Relaxed structures: Nb2Pd9Bi

One point defect at a time was put into Nb2Pd9Bi: Pd-on-Nb antisite; Pd vacancy (site 4 of 4). The perfect cell has 24 atoms. Its lattice was held, and the atoms relaxed.

A neutral Pd-on-Nb antisite in Nb2Pd9Bi (P4/mmm), 24-atom cell, relaxed in r2SCAN:
{"group": "I4mm", "cell": {"a": 5.622, "c": 24.4}, "sites": [["Bi", "2a", 0, 0, 0.0018], ["Bi", "2a", 0, 0, 0.5092], ["Nb", "2a", 0, 0, 0.3326], ["Nb", "2a", 0, 0, 0.6661], ["Nb", "2a", 0, 0, 0.8274], ["Pd", "2a", 0, 0, 0.1706], ["Pd", "4b", 0, 0.5, 0.1708], ["Pd", "4b", 0, 0.5, 0.3297], ["Pd", "4b", 0, 0.5, 0.4949], ["Pd", "8c", 0.2474, 0.2474, 0.7514], ["Pd", "8c", 0.2495, 0.2495, 0.9074], ["Pd", "8c", 0.2497, 0.2497, 0.5916]]}

A neutral Pd-on-Nb antisite in Nb2Pd9Bi (P4/mmm), 24-atom cell, relaxed in PBEsol:
{"group": "I4mm", "cell": {"a": 5.584, "c": 24.151}, "sites": [["Bi", "2a", 0, 0, 0.0018], ["Bi", "2a", 0, 0, 0.5075], ["Nb", "2a", 0, 0, 0.3321], ["Nb", "2a", 0, 0, 0.6665], ["Nb", "2a", 0, 0, 0.828], ["Pd", "2a", 0, 0, 0.1702], ["Pd", "4b", 0, 0.5, 0.1703], ["Pd", "4b", 0, 0.5, 0.3301], ["Pd", "4b", 0, 0.5, 0.4958], ["Pd", "8c", 0.2476, 0.2476, 0.7512], ["Pd", "8c", 0.2495, 0.2495, 0.5909], ["Pd", "8c", 0.2499, 0.2499, 0.9083]]}

A neutral Pd vacancy (site 4 of 4) in Nb2Pd9Bi (P4/mmm), 24-atom cell, relaxed in r2SCAN:
23
Lattice="-3.9754 3.9754 0 -3.9754 -3.9754 0 -3.9754 0 12.1998" pbc="T T T"
Bi -3.975 -3.771 0.159
Bi -3.975 -0.204 0.159
Pd -5.963 0 2.271
Pd -1.988 0 2.271
Pd -3.975 1.988 2.318
Nb -7.951 0.032 4.051
Nb -3.975 -0.032 4.051
Pd -5.877 -1.988 4.162
Pd -6.049 1.988 4.162
Pd -3.975 1.988 6.02
Pd -5.963 0 6.089
Pd -1.988 0 6.089
Pd -7.951 1.988 6.119
Pd -5.99 -1.988 7.998
Pd -5.936 1.988 7.998
Nb -7.951 0.007 8.135
Nb -3.975 -0.007 8.135
Pd -7.951 -1.988 9.95
Pd -9.938 0 9.942
Pd -5.963 0 9.942
Pd -7.951 1.988 9.892
Pd -9.708 1.988 12.114
Pd -6.194 1.988 12.114

A neutral Pd vacancy (site 4 of 4) in Nb2Pd9Bi (P4/mmm), 24-atom cell, relaxed in PBEsol:
23
Lattice="-3.9486 3.9486 0 -3.9486 -3.9486 0 -3.9486 0 12.0753" pbc="T T T"
Bi -3.949 -3.727 0.154
Bi -3.949 -0.222 0.154
Pd -5.923 0 2.225
Pd -1.974 0 2.225
Pd -3.949 1.974 2.277
Nb -7.897 0.035 4.005
Nb -3.949 -0.035 4.005
Pd -5.853 -1.974 4.107
Pd -5.993 1.974 4.107
Pd -5.923 0 6.024
Pd -1.974 0 6.024
Pd -7.897 1.974 6.046
Pd -3.949 1.974 5.967
Pd -5.944 -1.974 7.927
Pd -5.902 1.974 7.927
Nb -7.897 0.008 8.049
Nb -3.949 -0.008 8.049
Pd -7.897 1.974 9.807
Pd -7.897 -1.974 9.859
Pd -9.872 0 9.862
Pd -5.923 0 9.862
Pd -9.626 1.974 12.005
Pd -6.169 1.974 12.005
